Orthorhombic ZnAuAg2 from first principles

ZnAuAg2 was built from IrAuAg2 (Pmm2; itself made from PtAu by substitution) by replacing Ir by Zn.

The geometry is from PBE (VASP, 450 eV cutoff) under symmetry constraints. Values from the machine-learned potential PET-OMat-S follow a separate relaxation.

Computing times, on virtual CPUs of a shared server
Method | k-points | One run
PBE (VASP) | 13×8×7 | 73 s on 1 CPU
LAK (VASP) | 13×8×7 | 5.9 min on 2 CPUs
PET-OMat-S | n/a | under 1 s on 1 CPU
One run is the wall time to compute the 4-atom cell from scratch, at fixed geometry with those k-points, plus any analysis of its bands, orbitals and charges, which differs between methods.

The density of states is a broadened average over interpolated bands, and can be 20% or more from the value at the Fermi level itself. In a related crystal, the mean Fermi velocity still moved on a denser k-mesh. The Fermi velocity is from interpolated bands, which at times puts it 10 to 20% too low.

The crystal is orthorhombic (Pmm2). Its primitive cell in fractional coordinates:
a, b, c = 2.944, 4.637, 5.003 Å; α, β, γ = 90°, 90°, 90°
Ag 0 0 0.6598
Ag 0.5 0.5 0.5039
Zn 0.5 0 0.1574
Au 0 0.5 0.0123

At 0 K, PET-OMat-S finds no imaginary vibration in a supercell of 64 atoms.

Property | Method and value
Formation energy (eV/atom) | PBE gives −0.080, PET-OMat-S gives −0.095
Volume per atom (Å³) | PBE gives 17.07, PET-OMat-S gives 17.11
Bulk modulus (GPa) | PET-OMat-S gives 99
Density of states at E_F (states/eV per atom) | PBE gives 0.27
Mean Fermi velocity (10⁵ m/s) | PBE gives 10.4

It has no band gap in PBE.